Crystal record: Ta2Ag9Ni (I4/mmm)

Ta2Ag9Ni was built from Ta2Pt9Ni (P4/mmm) by replacing Pt by Ag, then rearranging the Ni and Ta atoms into a pattern of space group I4/mmm.

r2SCAN: meta-GGA DFT (our DFT code), gave the structure
HSE06: hybrid DFT (our DFT code), at the r2SCAN geometry
PBEsol: plane-wave DFT (our DFT code), relaxed for itself

Computing times, on virtual CPUs of a shared Intel Xeon server
Method | k-points | One run
r2SCAN (our DFT code) | 5×5×5 | 2.9 min on 6 CPUs
r2SCAN (VASP) | 5×5×5 | not given
PBEsol (our DFT code) | 5×5×5 | 2.1 min on 4 CPUs
r2SCAN+rVV10 (our DFT code) | 5×5×5 | 3.4 min on 4 CPUs
HSE06 (our DFT code) | 5×5×5 | 8.2 min on 16 CPUs
PBEsol+DMFT (w2dynamics) | 6×6×6 | not given
One run is the wall time to compute the 24-atom cell from scratch, at fixed geometry with those k-points, plus any analysis of its bands, orbitals and charges, which differs between methods. DMFT's k-points and times are for primitive cells, which can have fewer atoms, and one run covers its bands and all the iterations of its loop.

r2SCAN tends to overstate a metal's moments. HSE06 tends to make a metal's bands too wide and its moments too large, so a GGA is often nearer to measurement. The density of states is a broadened average over interpolated bands, and can be 20% or more from the value at the Fermi level itself. The spins were started parallel, and another order may lie lower. A review of the runs doubts the density of states, spin moment per atom and formation energy from EV93 (VASP), as a missing or small moment may come from starting with too little spin, or none.

Property | r2SCAN | HSE06 | PBEsol
Formation energy (eV/atom) | 0.533 | n/a | 0.480
Spin moment per atom (μB) | 0.22 | 0.34 | 0.16
Volume per atom (Å³) | 17.11 | n/a | 16.51
Density of states within 0.4 eV of E_F (states/eV per atom) | 0.83 | 0.45 | 1.02

It has no band gap in r2SCAN. It has none in HSE06 either. In VASP, r2SCAN converged to another spin state. EV93 in the program VASP disagrees on the spin moment per atom, giving 0.00 μB. The force field EAM has no result, as it relaxes the crystal to another structure. Dynamical mean-field theory (PBEsol+DMFT in w2dynamics; U = 8.5 eV and J = 0.93 eV on Ni d) describes the paramagnet at 600 K. Such results depend on U and J. The paramagnet is a Fermi liquid. It has a mass enhancement of 1.1 and no large unscreened d moment.

At 0 K, the machine-learned potential MACE-MPA-0 finds no imaginary vibration at the zone centre. In r2SCAN another ordering, of space group I4/mmm, lies 198 meV/atom lower.

data_Ta2Ag9Ni
_symmetry_space_group_name_H-M 'I4/mmm'
_symmetry_Int_Tables_number 139
_cell_length_a 5.865
_cell_length_b 5.865
_cell_length_c 23.878
_cell_angle_alpha 90
_cell_angle_beta 90
_cell_angle_gamma 90
loop_
_atom_site_label
_atom_site_fract_x
_atom_site_fract_y
_atom_site_fract_z
Ni1 0 0 0.3295
Ta1 0 0 0.1654
Ta2 0 0 0
Ta3 0 0 0.5
Ag1 0 0.5 0.1679
Ag2 0.2542 0.2542 0.0856
Ag3 0 0.5 0
Ag4 0.25 0.25 0.25